Relaxed structures: LiF2H

One point defect at a time was put into LiF2H: H vacancy; F vacancy. The perfect cell has 32 atoms. Its lattice was held, and the atoms relaxed.

LiF2H (P63/mmc), relaxed in HSE06 (VASP):
{"group": "P6_3/mmc", "cell": {"a": 2.985, "c": 8.747}, "sites": [["F", "4f", "1/3", "2/3", 0.6205], ["H", "2d", "1/3", "2/3", 0.75], ["Li", "2a", 0, 0, 0]]}

LiF2H (P63/mmc), relaxed in PBEsol (Quantum ESPRESSO):
{"group": "P6_3/mmc", "cell": {"a": 2.986, "c": 8.772}, "sites": [["F", "4f", "1/3", "2/3", 0.1197], ["H", "2c", "1/3", "2/3", 0.25], ["Li", "2a", 0, 0, 0]]}

A neutral H vacancy in LiF2H (P63/mmc), 32-atom cell, spin-polarized, relaxed in HSE06 (VASP):
{"group": "P-6m2", "cell": {"a": 5.97, "c": 8.747}, "sites": [["F", "2g", 0, 0, 0.1115], ["F", "2i", "2/3", "1/3", 0.3703], ["F", "6n", 0.0006, 0.5003, 0.1296], ["F", "6n", 0.1638, 0.3275, 0.37], ["H", "1f", "2/3", "1/3", 0.5], ["H", "3j", 0.0014, 0.5007, 0], ["H", "3k", 0.163, 0.326, 0.5], ["Li", "2h", "1/3", "2/3", 0.2498], ["Li", "6n", 0.3376, 0.1688, 0.2455]]}

A neutral H vacancy in LiF2H (P63/mmc), 32-atom cell, spin-polarized, relaxed in PBEsol (Quantum ESPRESSO):
{"group": "P-6m2", "cell": {"a": 5.971, "c": 8.772}, "sites": [["F", "2g", 0, 0, 0.1143], ["F", "2i", "2/3", "1/3", 0.3695], ["F", "6n", 0.001, 0.5005, 0.1304], ["F", "6n", 0.1637, 0.3274, 0.3691], ["H", "1f", "2/3", "1/3", 0.5], ["H", "3j", 0.002, 0.501, 0], ["H", "3k", 0.1625, 0.3251, 0.5], ["Li", "2h", "1/3", "2/3", 0.2502], ["Li", "6n", 0.337, 0.1685, 0.2447]]}

A neutral H vacancy in LiF2H (P63/mmc), 32-atom cell, spin-polarized, relaxed in r2SCAN (VASP):
{"group": "P-6m2", "cell": {"a": 5.873, "c": 8.746}, "sites": [["F", "2h", "1/3", "2/3", 0.3698], ["F", "2i", "2/3", "1/3", 0.1141], ["F", "6n", 0.1661, 0.3322, 0.13], ["F", "6n", 0.339, 0.1695, 0.3694], ["H", "1d", "1/3", "2/3", 0.5], ["H", "3j", 0.1656, 0.3312, 0], ["H", "3k", 0.3411, 0.1705, 0.5], ["Li", "2g", 0, 0, 0.2499], ["Li", "6n", 0.003, 0.5015, 0.2449]]}

A neutral F vacancy in LiF2H (P63/mmc), 32-atom cell, spin-polarized, relaxed in HSE06 (VASP):
{"group": "P3m1", "cell": {"a": 5.97, "c": 8.747}, "sites": [["F", "1a", 0, 0, 0.3902], ["F", "1c", "2/3", "1/3", 0.6158], ["F", "1c", "2/3", "1/3", 0.8766], ["F", "3d", 0.0037, 0.5018, 0.3822], ["F", "3d", 0.162, 0.3241, 0.891], ["F", "3d", 0.1689, 0.3377, 0.631], ["F", "3d", 0.5021, 0.0042, 0.1233], ["H", "1a", 0, 0, 0.1852], ["H", "1c", "2/3", "1/3", 0.736], ["H", "3d", 0.1653, 0.3305, 0.7545], ["H", "3d", 0.5001, 0.0001, 0.2552], ["Li", "1b", "1/3", "2/3", 0.0071], ["Li", "1b", "1/3", "2/3", 0.505], ["Li", "3d", 0.3188, 0.1594, 0.4913], ["Li", "3d", 0.3538, 0.1769, 0.993]]}

A neutral F vacancy in LiF2H (P63/mmc), 32-atom cell, spin-polarized, relaxed in PBEsol (Quantum ESPRESSO):
{"group": "P3m1", "cell": {"a": 5.971, "c": 8.772}, "sites": [["F", "1a", 0, 0, 0.3837], ["F", "1c", "2/3", "1/3", 0.6159], ["F", "1c", "2/3", "1/3", 0.8772], ["F", "3d", 0.0033, 0.5016, 0.3822], ["F", "3d", 0.1622, 0.3245, 0.8891], ["F", "3d", 0.1675, 0.3349, 0.6276], ["F", "3d", 0.5016, 0.0032, 0.1213], ["H", "1a", 0, 0, 0.2032], ["H", "1c", "2/3", "1/3", 0.7401], ["H", "3d", 0.0003, 0.5002, 0.2538], ["H", "3d", 0.1643, 0.3287, 0.7545], ["Li", "1b", "1/3", "2/3", 0.0065], ["Li", "1b", "1/3", "2/3", 0.5051], ["Li", "3d", 0.3217, 0.1609, 0.4921], ["Li", "3d", 0.3503, 0.1752, 0.9956]]}

A neutral F vacancy in LiF2H (P63/mmc), 32-atom cell, spin-polarized, relaxed in r2SCAN (VASP):
{"group": "P3m1", "cell": {"a": 5.873, "c": 8.746}, "sites": [["F", "1a", 0, 0, 0.3853], ["F", "1c", "2/3", "1/3", 0.6155], ["F", "1c", "2/3", "1/3", 0.8768], ["F", "3d", 0.0038, 0.5019, 0.3832], ["F", "3d", 0.1626, 0.3252, 0.8903], ["F", "3d", 0.1675, 0.335, 0.6291], ["F", "3d", 0.5018, 0.0036, 0.1229], ["H", "1a", 0, 0, 0.1871], ["H", "1c", "2/3", "1/3", 0.7366], ["H", "3d", 0.0005, 0.5003, 0.2557], ["H", "3d", 0.1646, 0.3292, 0.7544], ["Li", "1b", "1/3", "2/3", 0.0075], ["Li", "1b", "1/3", "2/3", 0.5065], ["Li", "3d", 0.3194, 0.1597, 0.4915], ["Li", "3d", 0.3521, 0.176, 0.9947]]}
